Relaxed structures: HfS2

A uniaxial stress strained a sheet of HfS2 in its plane, at right angles to a shortest lattice vector. Positive strain is tensile. The atoms and the rest of the lattice relaxed, so that the only stress is the imposed one.

A sheet of HfS2, relaxed in PBE (Quantum ESPRESSO):
3
Lattice="0 3.6626 0 -3.1719 -1.8313 0 0 0 15.9085" pbc="T T F"
S -1.057 1.831 6.509
Hf 0 0 7.954
S -2.115 0 9.4

A sheet of HfS2, relaxed in r2SCAN+rVV10 (VASP):
3
Lattice="0 3.6259 0 -3.1402 -1.813 0 0 0 15.9085" pbc="T T F"
S -1.047 1.813 6.519
Hf 0 0 7.954
S -2.093 0 9.389

A sheet of HfS2, +0.75% uniaxial strain in its plane, at right angles to a shortest lattice vector, relaxed in PBEsol (GPAW):
3
Lattice="0 3.5917 0 -3.138 -1.7958 0 0 0 15.9085" pbc="T T F"
S -1.05 1.796 6.509
Hf 0 0 7.954
S -2.088 0 9.4

A sheet of HfS2, +0.75% uniaxial strain in its plane, at right angles to a shortest lattice vector, relaxed in PBE (CP2K):
3
Lattice="0 3.6323 0 -3.1735 -1.8161 0 0 0 15.9085" pbc="T T F"
S -1.062 1.816 6.518
Hf 0 0 7.954
S -2.112 0 9.39

A sheet of HfS2, +1.5% uniaxial strain in its plane, at right angles to a shortest lattice vector, relaxed in PBEsol (GPAW):
3
Lattice="0 3.5872 0 -3.1614 -1.7936 0 0 0 15.9085" pbc="T T F"
S -1.062 1.794 6.514
Hf 0 0 7.954
S -2.099 0 9.394

A sheet of HfS2, +1.5% uniaxial strain in its plane, at right angles to a shortest lattice vector, relaxed in PBE (CP2K):
3
Lattice="0 3.6278 0 -3.1971 -1.8139 0 0 0 15.9085" pbc="T T F"
S -1.073 1.814 6.524
Hf 0 0 7.954
S -2.124 0 9.385

A sheet of HfS2, +3% uniaxial strain in its plane, at right angles to a shortest lattice vector, relaxed in PBEsol (GPAW):
3
Lattice="0 3.5791 0 -3.2081 -1.7896 0 0 0 15.9085" pbc="T T F"
S -1.085 1.79 6.525
Hf 0 0 7.954
S -2.123 0 9.384

A sheet of HfS2, +3% uniaxial strain in its plane, at right angles to a shortest lattice vector, relaxed in PBE (Quantum ESPRESSO):
3
Lattice="0 3.645 0 -3.2672 -1.8225 0 0 0 15.9085" pbc="T T F"
S -1.103 1.822 6.53
Hf 0 0 7.954
S -2.164 0 9.378

A sheet of HfS2, +3% uniaxial strain in its plane, at right angles to a shortest lattice vector, relaxed in r2SCAN+rVV10 (VASP):
3
Lattice="0 3.6083 0 -3.2345 -1.8042 0 0 0 15.9085" pbc="T T F"
S -1.092 1.804 6.54
Hf 0 0 7.954
S -2.143 0 9.369

A sheet of HfS2, +3% uniaxial strain in its plane, at right angles to a shortest lattice vector, other dimensions held, relaxed in PBEsol (GPAW):
3
Lattice="0 3.5965 0 -3.2081 -1.7983 0 0 0 15.9085" pbc="T T F"
S -1.083 1.798 6.529
Hf 0 0 7.954
S -2.126 0 9.379

A sheet of HfS2, +3% uniaxial strain in its plane, at right angles to a shortest lattice vector, other dimensions held, relaxed in PBE (CP2K):
3
Lattice="0 3.6371 0 -3.2444 -1.8186 0 0 0 15.9085" pbc="T T F"
S -1.093 1.819 6.538
Hf 0 0 7.954
S -2.152 0 9.37
